Relaxed structures: IrNi2InB

In IrNi2InB, one B atom in 6 was replaced by C, P or Ga. All runs used one cell of 30 atoms, in which the atoms and the lattice relaxed.

IrNi2InB (P2/m), relaxed in PBEsol:
{"group": "P2/m", "cell": {"a": 3.929, "b": 3.93, "c": 4.044, "beta": 90.02}, "sites": [["B", "1c", 0, 0, 0.5], ["In", "1e", 0.5, 0.5, 0], ["Ir", "1a", 0, 0, 0], ["Ni", "1f", 0, 0.5, 0.5], ["Ni", "1g", 0.5, 0, 0.5]]}

IrNi2InB (P2/m), relaxed in r2SCAN:
{"group": "P2/m", "cell": {"a": 3.946, "b": 3.947, "c": 4.051, "beta": 90.04}, "sites": [["B", "1c", 0, 0, 0.5], ["In", "1e", 0.5, 0.5, 0], ["Ir", "1a", 0, 0, 0], ["Ni", "1f", 0, 0.5, 0.5], ["Ni", "1g", 0.5, 0, 0.5]]}

IrNi2InB (P2/m), relaxed in HSE06:
{"group": "P2/m", "cell": {"a": 3.954, "b": 3.952, "c": 4.014, "beta": 90.03}, "sites": [["B", "1c", 0, 0, 0.5], ["In", "1e", 0.5, 0.5, 0], ["Ir", "1a", 0, 0, 0], ["Ni", "1f", 0, 0.5, 0.5], ["Ni", "1g", 0.5, 0, 0.5]]}

C substituting for B in IrNi2InB (P2/m), 1 in 6, relaxed in PBEsol:
{"group": "C2/m", "cell": {"a": 11.268, "b": 7.853, "c": 8.976, "beta": 109.9}, "sites": [["B", "2d", 0, 0.5, 0.5], ["B", "4i", 0.1665, 0, 0.1676], ["B", "4i", 0.1684, 0.5, 0.168], ["C", "2c", 0, 0, 0.5], ["In", "4f", 0.25, 0.25, 0.5], ["In", "8j", 0.0839, 0.2524, 0.8352], ["Ir", "4i", 0.0809, 0, 0.3337], ["Ir", "4i", 0.0833, 0.5, 0.3333], ["Ir", "4i", 0.248, 0, 0.9988], ["Ni", "2a", 0, 0, 0], ["Ni", "2b", 0, 0.5, 0], ["Ni", "4h", 0, 0.2447, 0.5], ["Ni", "4i", 0.1626, 0, 0.6617], ["Ni", "4i", 0.1672, 0.5, 0.6649], ["Ni", "8j", 0.1671, 0.2502, 0.1691]]}

C substituting for B in IrNi2InB (P2/m), 1 in 6, relaxed in r2SCAN:
{"group": "C2/m", "cell": {"a": 11.3, "b": 7.889, "c": 9.001, "beta": 109.76}, "sites": [["B", "2d", 0, 0.5, 0.5], ["B", "4i", 0.1666, 0, 0.1676], ["B", "4i", 0.1684, 0.5, 0.168], ["C", "2c", 0, 0, 0.5], ["In", "4f", 0.25, 0.25, 0.5], ["In", "8j", 0.084, 0.2524, 0.8352], ["Ir", "4i", 0.0805, 0, 0.3328], ["Ir", "4i", 0.0834, 0.5, 0.3334], ["Ir", "4i", 0.2482, 0, 0.999], ["Ni", "2a", 0, 0, 0], ["Ni", "2b", 0, 0.5, 0], ["Ni", "4h", 0, 0.2447, 0.5], ["Ni", "4i", 0.1629, 0, 0.6613], ["Ni", "4i", 0.1672, 0.5, 0.6646], ["Ni", "8j", 0.167, 0.2503, 0.1689]]}

C substituting for B in IrNi2InB (P2/m), 1 in 6, relaxed in HSE06:
{"group": "C2/m", "cell": {"a": 11.245, "b": 7.897, "c": 8.947, "beta": 109.2}, "sites": [["B", "2d", 0, 0.5, 0.5], ["B", "4i", 0.1668, 0, 0.1679], ["B", "4i", 0.1686, 0.5, 0.1683], ["C", "2c", 0, 0, 0.5], ["In", "4f", 0.25, 0.25, 0.5], ["In", "8j", 0.0845, 0.2524, 0.8342], ["Ir", "4i", 0.0801, 0, 0.3328], ["Ir", "4i", 0.0826, 0.5, 0.3324], ["Ir", "4i", 0.2481, 0, 0.999], ["Ni", "2a", 0, 0, 0], ["Ni", "2b", 0, 0.5, 0], ["Ni", "4h", 0, 0.2445, 0.5], ["Ni", "4i", 0.1633, 0, 0.66], ["Ni", "4i", 0.1676, 0.5, 0.6636], ["Ni", "8j", 0.1664, 0.2503, 0.1682]]}

P substituting for B in IrNi2InB (P2/m), 1 in 6, relaxed in PBEsol:
30
Lattice="-4.3006 4.1079 4.3755 -4.0794 -3.7217 4.2272 3.5953 0.0477 8.0288" pbc="T T T"
Ni -2.036 -0.18 2.119
P 0.152 0.026 2.432
In -2.053 -1.905 4.1
In -2.556 2.397 4.096
Ir -4.02 0.09 4.305
Ir -0.722 0.491 4.427
Ni 1.635 0.17 6.146
Ni -4.241 2.117 6.103
B -0.369 0.152 6.319
B -4.342 0.224 6.381
Ni -4.692 -1.647 6.466
Ni -2.383 0.197 6.489
Ni -0.573 2.142 6.499
In -2.466 -1.767 8.32
Ir -0.232 -0.197 8.268
In -2.55 2.255 8.356
Ir -4.356 0.253 8.464
Ni -0.36 2.068 9.906
Ni -2.307 0.283 10.141
Ni -0.453 -1.865 10.308
B -0.366 0.139 10.289
Ni -6.247 0.32 10.352
Ni -4.465 2.286 10.353
B -4.239 0.345 10.626
In -2.482 2.115 12.193
In -2.617 -1.518 12.269
Ir -0.704 -3.428 12.413
Ir -4.787 0.492 12.625
Ni -2.722 0.445 14.274
B -4.686 0.217 14.781

P substituting for B in IrNi2InB (P2/m), 1 in 6, relaxed in r2SCAN:
30
Lattice="-4.3063 4.1259 4.4003 -4.11 -3.7428 4.2309 3.6143 0.081 8.0571" pbc="T T T"
Ni -2.073 -0.088 2.168
P 0.154 0.012 2.426
In -2.075 -1.891 4.109
In -2.535 2.383 4.139
Ir -4.069 0.097 4.307
Ir -0.667 0.49 4.444
Ni -4.307 2.125 6.118
Ni 1.641 0.215 6.18
B -0.376 0.145 6.342
B -4.357 0.223 6.394
Ni -4.681 -1.655 6.501
Ni -2.394 0.256 6.5
Ni -0.549 2.162 6.522
In -2.461 -1.747 8.347
Ir -0.239 -0.154 8.299
In -2.54 2.275 8.375
Ir -4.376 0.282 8.474
Ni -0.34 2.09 9.965
Ni -2.346 0.345 10.18
Ni -0.431 -1.864 10.321
B -0.409 0.145 10.323
Ni -6.278 0.326 10.368
Ni -4.425 2.299 10.373
B -4.279 0.352 10.655
In -2.624 -1.516 12.324
In -2.516 2.163 12.269
Ir -0.706 -3.427 12.436
Ir -4.805 0.477 12.664
Ni -2.733 0.425 14.315
B -4.702 0.225 14.836

P substituting for B in IrNi2InB (P2/m), 1 in 6, relaxed in HSE06:
30
Lattice="-4.2461 4.1548 4.3319 -4.0767 -3.7676 4.14 3.6821 0.1195 8.0119" pbc="T T T"
Ni -2.1 0.144 2.216
P 0.125 -0.08 2.397
In -2.051 -1.861 4.028
In -2.458 2.375 4.051
Ir -4.043 0.081 4.217
Ir -0.569 0.536 4.395
Ni -0.219 -1.776 5.959
Ni -4.215 2.106 6.024
Ni 1.716 0.163 6.08
B -4.271 0.221 6.275
B -0.288 0.226 6.284
Ni -4.378 -1.667 6.37
Ni -2.3 0.198 6.392
Ni -0.385 2.241 6.444
In -2.34 -1.737 8.247
Ir -0.138 -0.086 8.22
Ir -4.292 0.326 8.328
In -2.436 2.283 8.267
Ni -0.402 2.149 9.93
Ni -2.319 0.267 10.142
Ni -0.333 -1.832 10.213
B -0.368 0.176 10.211
Ni -6.234 0.336 10.175
B -4.278 0.425 10.445
In -2.41 2.216 12.149
Ir -0.594 -3.464 12.281
In -2.503 -1.549 12.269
Ir -4.63 0.495 12.469
Ni -2.568 0.453 14.166
B -4.548 0.29 14.623

Ga substituting for B in IrNi2InB (P2/m), 1 in 6, relaxed in PBEsol:
30
Lattice="-4.185 3.8315 4.2723 -4.2791 -4.114 4.443 3.4752 -0.1312 7.9855" pbc="T T T"
Ni -2.337 -0.12 2.498
In -1.932 2.05 4.016
Ir -0.476 -0.263 4.429
Ir -4.222 0.676 4.478
In -2.758 -1.761 4.572
Ni 1.571 -0.306 6.07
Ga -4.155 3.219 6.25
B -4.305 -0.326 6.26
Ni -2.34 0.268 6.302
Ni -0.584 -2.029 6.416
Ni -4.455 -2.354 6.479
B -0.371 -0.031 6.535
Ni -5.125 1.4 7.096
In -2.446 1.989 8.231
Ir -3.875 -0.481 8.313
In -2.51 -2.729 8.375
Ir -1.026 -0.372 8.505
Ni -0.378 -2.314 10.139
Ni -0.486 1.762 10.053
B -4.403 -0.201 10.24
Ni -6.314 -0.084 10.174
Ni -4.397 -2.231 10.373
Ni -2.591 0.436 10.503
B -0.821 -0.364 10.629
Ir -4.481 -0.393 12.289
In -2.84 -2.616 12.52
In -2.88 2.054 12.555
Ni -2.832 -0.627 14.244
B -4.913 -0.403 14.326
Ir -4.805 -0.34 16.345

Ga substituting for B in IrNi2InB (P2/m), 1 in 6, relaxed in HSE06:
30
Lattice="-4.2202 3.9245 4.2753 -4.2276 -4.0057 4.3451 3.6211 -0.0678 8.0458" pbc="T T T"
Ga 0.127 -0.458 2.035
Ni -2.276 -0.045 2.375
In -2.072 2.07 4.069
In -2.65 -1.685 4.441
Ir -0.435 -0.132 4.423
Ir -4.281 0.563 4.441
Ni 1.757 -0.001 5.926
Ni -0.319 1.874 6.162
B -4.306 -0.126 6.342
Ni -4.413 -2.115 6.392
B -0.221 -0.079 6.425
Ni -2.347 0.171 6.384
Ni -5.032 1.6 7.034
In -2.373 -2.351 8.178
In -2.498 2.02 8.343
Ir -4.067 -0.331 8.408
Ir -0.66 -0.074 8.412
Ni -0.361 -2.122 10.006
Ni -6.216 0.126 10.083
Ni -0.447 1.891 10.147
B -4.347 -0.161 10.367
Ni -2.449 0.227 10.523
B -0.574 -0.228 10.564
Ni -4.486 1.879 10.558
In -2.611 -2.272 12.401
Ir -4.524 -0.219 12.365
In -2.678 2.204 12.473
Ni -2.675 -0.357 14.229
B -4.692 -0.151 14.395
Ir -4.685 -0.03 16.353
